Monoclinic InPS3 from first principles

InPS3 was modelled from InSbS3 (C2/m) by replacing Sb by P.

The geometry is from r2SCAN+D3(BJ) (our DFT code, 500 eV cutoff) under symmetry constraints. Values from the hybrid HSE06+D3(BJ) (our DFT code) and rVV10 (our DFT code) follow a separate relaxation.

Computing times, on virtual CPUs of a shared AMD EPYC server
Method | k-points | One run
r2SCAN+D3(BJ) (our DFT code) | 6×4×6 | 62 s on 1 CPU
rVV10 (our DFT code) | 6×4×6 | 41 s on 1 CPU
r2SCAN+D4 (VASP) | 6×4×6 | not given
TASK (GPAW) | 6×4×6 | not given
sX-LDA (VASP) | 3×2×3 | not given
HSE06+D3(BJ) (our DFT code) | 4×3×4 | 69 s on 1 CPU
One run is the wall time to compute the 10-atom cell from scratch, at fixed geometry with those k-points, plus any analysis of its bands, orbitals and charges, which differs between methods. Semilocal runs correct the energies, forces and stresses of HSE06+D3(BJ) (our DFT code) for a coarse k-mesh, and a single run's time leaves them out.

A machine-learned potential finds that this structure, once disturbed, distorts and gains at least 144 meV per atom. The formation energy's elemental references include orthorhombic P and the S8 molecule. HSE06+D3(BJ) (our DFT code): In tests on layered crystals, this functional made a layer's own lattice about 1% too small, and put the layers about 3% too close. The HSE06+D3(BJ) k-mesh is coarse, which can put its gap about 0.05 eV off.

The crystal is monoclinic (C2/m). Its primitive cell in fractional coordinates:
a, b, c = 3.722, 6.126, 9.633 Å; α, β, γ = 93.27°, 101.14°, 90°
S 0.022 0.7417 0.0439
S 0.978 0.2583 0.9561
S 0.1698 0.4485 0.3396
S 0.8302 0.5515 0.6604
S 0.331 0.1073 0.6621
S 0.669 0.8927 0.3379
In 0.1002 0.0855 0.2003
In 0.8998 0.9145 0.7997
P 0.3974 0.4091 0.7948
P 0.6026 0.5909 0.2052

In has 5 S at 2.50 to 2.60 Å; P has 5 S at 2.17 to 2.61 Å.

Property | r2SCAN+D3(BJ) | HSE06+D3(BJ) | rVV10
Band gap (eV) | 0.60 | 0.95 | 0.45
Formation energy (eV/atom) | −0.320 | −0.312 | −0.273
Volume per atom (Å³) | 21.52 | 20.41 | 22.49
Harmonic-mean electron mass (m_e) | 0.455 | 0.458 | 0.477
Harmonic-mean hole mass (m_e) | n/a | 0.55 | n/a
Highest TO phonon at Γ (cm⁻¹) | 437 | 460 | 408

In r2SCAN+D3(BJ) the gap is indirect; the valence edge is mainly S p; the conduction edge is mainly P p, S p and In s.

At 0 K, r2SCAN+D3(BJ) finds it unstable, with imaginary vibration at the zone centre (down to 245i cm⁻¹).